Computed properties of CdZrSi2O7 (C2)

This crystal was derived from CaZrSi2O7 (C2) by replacing Ca by Cd.

How was it computed?
The geometry is from HSE06 (VASP, 520 eV cutoff) under symmetry constraints. Single-point runs followed with G0W0@HSE06 (VASP). Values from r2SCAN (VASP) follow a separate relaxation.

Computing times, on virtual CPUs of a shared AMD EPYC server
Method | k-points | One run
HSE06 (VASP) | 3×3×3 | 7.1 min on 16 CPUs
r2SCAN (VASP) | 5×5×6 | 4.1 min on 2 CPUs
MS2 (VASP) | 5×5×6 | 9.1 min on 1 CPU
DD-r2SCANH (VASP) | 3×3×3 | 5.4 min on 12 CPUs
G0W0@HSE06 (VASP) | 2×2×3 | 15 min on 16 CPUs
evGW0@PBEsol (VASP) | 2×2×3 | 11 min on 16 CPUs
G0W0+BSE (VASP) | 5×5×5 | 16 min on 16 CPUs
One run is the wall time to compute the 11-atom cell from scratch, at fixed geometry with those k-points, plus any analysis of its bands, orbitals and charges, which differs between methods. One run of DD-r2SCANH (VASP) leaves out the run for its permittivity. Semilocal runs correct the energies, forces and stresses of HSE06 (VASP) for a coarse k-mesh, and a single run's time leaves them out. The time of a method with +BSE in its name includes its semilocal bands and screening, but not the run whose gap it borrows.

The G0W0@HSE06 k-mesh misses a band edge, which was reached by a step of 0.09 eV along the r2SCAN bands. The HSE06 k-mesh is coarse, which can put its gap about 0.05 eV off.

What does the calculation predict?
Property | Method and value
Band gap (eV) | HSE06 gives 5.47, G0W0@HSE06 gives 6.39, r2SCAN gives 4.29
Formation energy (eV/atom) | HSE06 gives −2.844, r2SCAN gives −2.963
Volume per atom (Å³) | HSE06 gives 12.36, r2SCAN gives 12.37
Harmonic-mean electron mass (m_e) | HSE06 gives 0.545, r2SCAN gives 0.562
Harmonic-mean hole mass (m_e) | HSE06 gives 1.96, r2SCAN gives 2.15

In HSE06 the gap is indirect; the conduction edge is mainly Cd s and O s. The self-consistent evGW0@PBEsol in the program VASP gives a band gap of 6.02 eV. Excitons were added by the Bethe-Salpeter equation (G0W0+BSE, in VASP), on PBEsol bands moved rigidly to the gap of G0W0@HSE06. In tests, such excitons' binding energies lay up to 35% above those of published calculations. The ions are held still. In a polar crystal their screening weakens the real binding, at times severalfold if it is well under 1 eV. The equation's k-mesh and limited bands can put its refractive index 5% off, or 10% near the absorption edge. Too narrow a borrowed gap puts the excitons too low by as much, and an index too high. In G0W0+BSE, the lowest direct exciton's binding energy is 0.61 eV, the lowest bright exciton's energy is 5.90 eV and the mean refractive index at 589 nm is 1.85. The binding energy counts from the smallest direct gap, and that exciton is bright.

What is known of its stability?
At 0 K, the machine-learned potential MACE-MPA-0 finds no imaginary vibration in a supercell of 22 atoms.

Where are the atoms?
The crystal is monoclinic, C2 (No. 5), with a = 6.812 Å, b = 8.639 Å, c = 4.738 Å, β = 102.8°. Its sites are O 4c (0.258, 0.147, 0.705), 4c (0.313, 0.345, 0.262), 2a (0, 0.056, 0), 4c (0.380, 0.002, 0.214); Si 4c (0.289, 0.508, 0.086); Cd 2b (0, 0.296, 1/2); Zr 2b (0, 0.684, 1/2).